Relaxed structures from a DFT study of interstitial F in In2O3 (Ia-3)

They can include metastable forms and reference structures, such as a clean host or a free molecule. Learned potentials proposed many of the starting structures, and made any amorphous part.

A periodic cell (FIn32O48, charge +1), relaxed in DD-RSH-CAM:
81
Lattice="0 0 -10.1568 0 10.1568 0 10.1568 0 0" pbc="T T T"
In 5.082 5.079 -10.151
In 7.611 7.269 -10.155
In 7.597 2.186 -10.147
In 2.557 2.895 -10.137
In 0.001 5.116 -10.111
In 2.559 7.952 -10.141
O 3.664 1.34 -9.194
O 6.486 3.726 -9.179
O 1.433 6.427 -9.17
O 8.752 8.804 -9.218
O 6.417 0.963 -8.763
O 9.189 1.405 -8.827
O 0.97 3.656 -8.791
O 6.059 6.483 -8.806
O 4.116 8.734 -8.812
O 3.733 4.104 -8.732
O 8.803 6.042 -8.723
O 1.346 9.184 -8.733
In 5.1 2.545 -7.988
In 0.005 7.577 -8.003
In 7.919 10.124 -7.669
In 2.201 5.081 -7.604
In 7.276 5.061 -7.605
In 2.906 10.134 -7.634
In 10.144 2.52 -7.273
In 5.076 7.599 -7.277
O 4.16 1.387 -6.472
O 8.82 4.077 -6.45
O 3.738 6.045 -6.484
O 9.094 8.606 -6.518
O 6.411 9.162 -6.498
O 1.373 0.95 -6.438
O 6.064 3.644 -6.423
O 0.981 6.504 -6.407
O 8.731 1.27 -6.116
O 1.426 3.724 -6.06
O 6.49 6.403 -6.052
O 3.659 8.807 -6.045
In 10.148 9.898 -5.334
In 2.704 2.269 -5.231
In 7.64 2.857 -5.073
In 0.012 5.082 -5.053
In 5.108 5.08 -5.071
In 2.562 7.27 -5.07
In 7.573 7.922 -5.067
In 5.091 10.136 -5.076
O 6.5 1.34 -4.114
O 3.704 3.749 -4.117
O 8.749 6.427 -4.101
O 1.416 8.895 -4.109
F 10.14 1.422 -3.962
O 3.721 0.993 -3.681
O 6.459 4.092 -3.667
O 4.121 6.497 -3.722
O 6.048 8.743 -3.726
O 8.814 9.159 -3.729
O 1.307 1.757 -3.593
O 9.225 3.706 -3.64
O 1.366 6.093 -3.65
In 5.1 2.547 -2.879
In 10.147 7.634 -2.875
In 7.3 0.002 -2.558
In 2.9 5.094 -2.529
In 7.962 5.104 -2.535
In 2.273 10.118 -2.494
In 5.104 7.607 -2.187
In 10.109 2.683 -1.971
O 8.819 1.007 -1.42
O 6.059 1.409 -1.359
O 4.104 3.668 -1.354
O 6.428 6.049 -1.412
O 1.004 8.751 -1.354
O 3.767 9.168 -1.402
O 1.364 4.166 -1.348
O 9.192 6.513 -1.334
O 1.406 1.363 -0.987
O 3.676 6.429 -0.964
O 6.517 8.814 -0.986
O 8.695 3.794 -0.874
In 0.002 10.154 -0.005
In 5.096 10.15 -0.009

A periodic cell (FIn32O48, net moment 1 μB), relaxed in DD-RSH-CAM:
81
Lattice="0 0 -10.1568 0 10.1568 0 10.1568 0 0" pbc="T T T"
In 7.665 2.174 -10.137
In 2.574 7.946 -10.147
In 0.032 10.138 -10.108
O 3.685 1.348 -9.206
O 6.525 3.719 -9.19
O 1.44 6.422 -9.183
O 8.763 8.777 -9.153
O 9.227 1.413 -8.784
O 1.002 3.665 -8.818
O 3.762 4.105 -8.752
O 6.085 6.476 -8.82
O 4.128 8.743 -8.821
O 6.444 0.964 -8.749
O 8.838 6.03 -8.744
O 1.373 9.17 -8.726
In 5.108 2.539 -7.973
In 0.014 7.614 -7.945
In 2.88 0.013 -7.636
In 2.229 5.09 -7.639
In 7.307 5.056 -7.615
In 7.992 10.149 -7.628
In 0.018 2.551 -7.284
In 5.102 7.588 -7.304
O 1.347 0.994 -6.478
O 4.101 1.403 -6.455
O 8.845 4.107 -6.48
O 3.761 6.052 -6.499
O 6.45 9.142 -6.536
O 6.084 3.652 -6.427
O 1.016 6.516 -6.43
O 9.215 8.765 -6.4
O 8.719 1.359 -6.129
O 1.456 3.765 -6.082
O 6.524 6.415 -6.063
O 3.669 8.8 -6.081
In 2.584 2.252 -5.15
In 5.097 10.079 -5.177
In 0.046 5.125 -5.097
In 5.125 5.075 -5.092
In 2.569 7.287 -5.073
In 7.657 7.949 -5.084
In 10.12 0.072 -5.01
In 7.699 2.874 -5.041
O 6.229 1.348 -4.172
O 3.709 3.737 -4.106
O 8.775 6.44 -4.124
O 1.445 8.843 -4.088
O 6.085 8.754 -3.751
O 3.804 0.986 -3.661
O 1.193 1.435 -3.715
O 9.324 3.823 -3.716
O 6.509 4.087 -3.672
O 1.404 6.093 -3.665
O 4.156 6.491 -3.74
F 8.664 1.468 -3.628
O 8.839 9.101 -3.632
In 0.031 7.61 -2.88
In 5.138 2.632 -2.845
In 7.338 0.022 -2.547
In 2.904 5.095 -2.537
In 8.034 5.097 -2.546
In 2.185 10.11 -2.479
In 10.133 2.495 -2.234
In 5.13 7.618 -2.208
O 6.094 1.423 -1.378
O 1.383 4.101 -1.421
O 6.467 6.037 -1.428
O 3.761 9.191 -1.431
O 8.821 0.878 -1.251
O 4.131 3.685 -1.342
O 9.224 6.488 -1.338
O 1.004 8.707 -1.315
O 1.422 1.335 -0.973
O 8.774 3.698 -0.988
O 3.707 6.436 -0.978
O 6.516 8.8 -0.978
In 5.115 0.002 -0.015
In 2.547 2.883 -0.011
In 0.031 5.059 -0.011
In 5.116 5.08 -0.002
In 7.65 7.265 -0.005

A periodic cell (FIn32O48, charge -1), relaxed in DD-RSH-CAM:
81
Lattice="0 0 -10.1568 0 10.1568 0 10.1568 0 0" pbc="T T T"
In 7.616 7.292 -10.154
In 0.08 0.079 -10.083
In 2.494 2.841 -10.103
O 3.83 1.367 -9.275
O 6.491 3.74 -9.198
O 1.415 6.442 -9.211
O 8.756 8.833 -9.189
O 9.09 1.446 -8.807
O 0.887 3.83 -8.794
O 6.032 6.497 -8.819
O 4.105 8.755 -8.821
O 6.443 0.952 -8.749
F 1.453 1.453 -8.711
O 3.706 4.099 -8.747
O 8.782 6.082 -8.747
O 1.356 9.089 -8.716
In 5.094 2.526 -7.992
In 10.151 7.616 -7.968
In 2.842 0.06 -7.669
In 7.961 0.001 -7.622
In 2.17 5.093 -7.636
In 7.273 5.076 -7.627
In 0.061 2.493 -7.321
In 5.06 7.627 -7.284
O 4.1 1.415 -6.456
O 8.809 4.098 -6.506
O 3.72 6.048 -6.505
O 6.42 9.177 -6.501
O 6.049 3.657 -6.443
O 0.965 6.491 -6.422
O 9.167 8.726 -6.42
O 1.368 0.887 -6.333
O 8.756 1.341 -6.058
O 1.416 3.706 -6.063
O 6.482 6.418 -6.06
O 3.657 8.807 -6.064
In 2.527 2.169 -5.069
In 7.628 2.879 -5.103
In 5.066 5.065 -5.097
In 10.154 5.061 -5.094
In 2.536 7.273 -5.086
In 7.61 7.952 -5.087
In 10.145 10.142 -5.052
In 5.069 10.153 -5.102
O 6.498 1.343 -4.13
O 3.657 3.719 -4.114
O 8.74 6.42 -4.111
O 1.416 8.782 -4.08
O 3.741 0.964 -3.672
O 0.953 1.414 -3.721
O 9.178 3.662 -3.743
O 6.419 4.102 -3.681
O 1.344 6.032 -3.665
O 4.104 6.481 -3.744
O 6.052 8.74 -3.742
O 8.806 9.168 -3.657
In 5.077 2.535 -2.89
In 0.009 7.616 -2.87
In 7.953 5.076 -2.553
In 7.293 0.008 -2.547
In 2.88 5.059 -2.535
In 2.195 10.15 -2.547
In 0.002 2.54 -2.202
In 5.077 7.609 -2.21
O 8.834 0.973 -1.408
O 6.083 1.415 -1.381
O 4.099 3.656 -1.354
O 1.342 4.104 -1.407
O 6.421 6.051 -1.423
O 9.169 6.505 -1.357
O 3.743 9.166 -1.436
O 0.973 8.755 -1.329
O 1.448 1.355 -1.073
O 8.726 3.743 -0.996
O 3.663 6.419 -0.985
O 6.506 8.805 -0.994
In 7.617 2.194 -0.012
In 5.062 5.068 -0.009
In 10.143 5.11 -0.018
In 2.541 7.96 -0.005
In 5.111 10.144 -0.02

A periodic cell (FIn32O48, net moment 1 μB), relaxed in DD-RSH-CAM:
81
Lattice="0 0 -10.1568 0 10.1568 0 10.1568 0 0" pbc="T T T"
In 7.598 7.279 -10.152
In 0.029 0.021 -10.144
O 3.857 1.302 -9.284
O 6.471 3.73 -9.201
O 1.419 6.447 -9.208
O 8.755 8.807 -9.197
O 6.481 0.957 -8.754
O 9.175 1.409 -8.797
O 3.63 4.086 -8.803
O 8.794 6.076 -8.759
O 6.034 6.484 -8.82
O 4.105 8.733 -8.826
O 1.355 9.192 -8.748
F 1.63 2.125 -8.55
O 0.435 4.061 -8.556
In 5.098 2.513 -7.992
In 0.007 7.623 -7.97
In 2.856 0.072 -7.672
In 2.196 5.1 -7.603
In 7.279 5.068 -7.628
In 7.97 10.133 -7.625
In 5.064 7.622 -7.285
In 10.149 2.426 -7.183
O 4.093 1.407 -6.468
O 6.031 3.65 -6.454
O 8.779 4.086 -6.46
O 3.734 6.039 -6.508
O 6.423 9.166 -6.509
O 1.349 0.859 -6.356
O 0.979 6.487 -6.422
O 9.177 8.713 -6.427
O 1.415 3.696 -6.062
O 6.484 6.408 -6.069
O 3.657 8.8 -6.071
O 8.724 1.304 -6.023
In 2.533 2.159 -5.074
In 7.61 2.874 -5.09
In -0.001 5.053 -5.087
In 5.07 5.057 -5.104
In 2.549 7.267 -5.086
In 7.608 7.939 -5.095
In 5.069 10.134 -5.11
In 10.149 10.111 -5.04
O 6.492 1.328 -4.139
O 3.659 3.709 -4.117
O 8.744 6.41 -4.124
O 1.422 8.765 -4.088
O 4.104 6.472 -3.753
O 6.056 8.728 -3.751
O 3.741 0.95 -3.682
O 0.967 1.4 -3.709
O 9.192 3.651 -3.725
O 6.422 4.091 -3.696
O 8.806 9.16 -3.661
O 1.342 6.007 -3.648
In 5.102 2.509 -2.923
In 0.007 7.612 -2.901
In 7.289 -0.001 -2.558
In 7.939 5.069 -2.573
In 2.208 10.121 -2.556
In 2.895 5.06 -2.546
In 0.007 2.526 -2.189
In 5.082 7.6 -2.225
O 8.833 0.972 -1.412
O 6.095 1.406 -1.38
O 4.159 3.654 -1.398
O 6.419 6.041 -1.429
O 9.139 6.536 -1.394
O 3.757 9.155 -1.444
O 1.386 4.071 -1.309
O 0.978 8.722 -1.344
O 1.457 1.309 -1.033
O 8.746 3.752 -0.999
O 3.663 6.408 -0.995
O 6.52 8.792 -1.005
In 2.692 2.751 -0.114
In 10.136 5.205 -0.13
In 7.641 2.198 0
In 5.064 5.081 -0.008
In 2.559 7.969 -0.012
In 5.155 10.103 -0.02

A periodic cell (FIn32O48, charge +1, net moment 2 μB), relaxed in DD-RSH-CAM:
81
Lattice="0 0 -10.1568 0 10.1568 0 10.1568 0 0" pbc="T T T"
In 5.059 0.028 -10.143
In 7.595 7.301 -10.146
In 2.614 7.975 -10.124
O 3.632 1.373 -9.19
O 6.461 3.755 -9.197
O 1.39 6.506 -9.196
O 8.751 8.847 -9.204
O 1.347 9.286 -8.988
O 9.105 1.465 -8.861
O 6.393 0.996 -8.753
O 0.941 3.709 -8.82
O 3.708 4.126 -8.775
O 8.787 6.081 -8.753
O 6.019 6.52 -8.815
O 4.078 8.774 -8.755
In 5.043 2.544 -7.971
In 0.019 7.677 -7.934
In 2.2 5.145 -7.723
In 7.234 5.104 -7.642
In 2.831 10.141 -7.591
In 7.913 10.155 -7.641
In 10.033 2.576 -7.369
In 5.072 7.635 -7.248
O 1.332 1.235 -6.556
O 8.776 4.091 -6.519
O 3.68 6.077 -6.513
O 0.897 6.279 -6.462
F 1.412 8.788 -6.502
O 6.417 9.202 -6.509
O 4.091 1.387 -6.429
O 6.016 3.671 -6.442
O 9.08 8.725 -6.438
O 8.728 1.334 -6.094
O 1.481 3.694 -6.063
O 6.464 6.421 -6.058
O 3.793 8.798 -5.94
In 5.121 0.011 -5.075
In 7.58 2.869 -5.109
In 5.041 5.098 -5.095
In 10.03 5.101 -5.081
In 2.499 7.319 -5.119
In 7.567 7.979 -5.098
In 0.005 10.144 -5.13
In 2.617 2.162 -5.044
O 6.507 1.354 -4.104
O 3.64 3.751 -4.124
O 8.646 6.412 -4.116
O 1.425 8.819 -3.871
O 0.992 1.416 -3.783
O 9.155 3.662 -3.766
O 6.403 4.111 -3.684
O 1.295 6.053 -3.731
O 4.068 6.499 -3.733
O 6.063 8.748 -3.71
O 8.811 9.183 -3.699
O 3.784 1.008 -3.639
In 10.059 7.558 -2.954
In 5.094 2.58 -2.876
In 2.853 5.109 -2.564
In 2.258 0.104 -2.531
In 7.905 5.071 -2.53
In 7.269 10.154 -2.544
In 10.144 2.567 -2.243
In 5.063 7.627 -2.209
O 8.802 0.997 -1.458
O 6.041 1.429 -1.357
O 4.081 3.69 -1.369
O 1.323 4.135 -1.427
O 6.404 6.07 -1.417
O 9.153 6.511 -1.363
O 0.932 8.667 -1.417
O 3.7 9.21 -1.393
O 1.392 1.373 -1.024
O 8.719 3.745 -1.003
O 3.652 6.447 -0.979
O 6.462 8.828 -0.962
In 10.092 0.11 -0.011
In 7.56 2.233 -0.037
In 2.526 2.906 -0.02
In 5.064 5.098 -0.018
In 10.118 5.115 -0.016
